Relaxed structures: Mn3IrN

In Mn3IrN, a fraction x of the Ir atoms was replaced by Ag. Every composition used one cell of 15 atoms with 3 of these sites, and the atoms and the lattice relaxed.

Mn3IrN (R-3m), spin-polarized, not the ground state, relaxed in PBE (Quantum ESPRESSO):
{"group": "R-3m", "cell": {"a": 5.517, "c": 6.76}, "sites": [["Ir", "3a", 0, 0, 0], ["Mn", "9e", 0, 0.5, 0], ["N", "3b", 0, 0, 0.5]]}

Mn3AgN (Pm-3m), spin-polarized, relaxed in PBE (Quantum ESPRESSO):
{"group": "Pm-3m", "cell": {"a": 4.005}, "sites": [["Ag", "1a", 0, 0, 0], ["Mn", "3c", 0, 0.5, 0.5], ["N", "1b", 0.5, 0.5, 0.5]]}
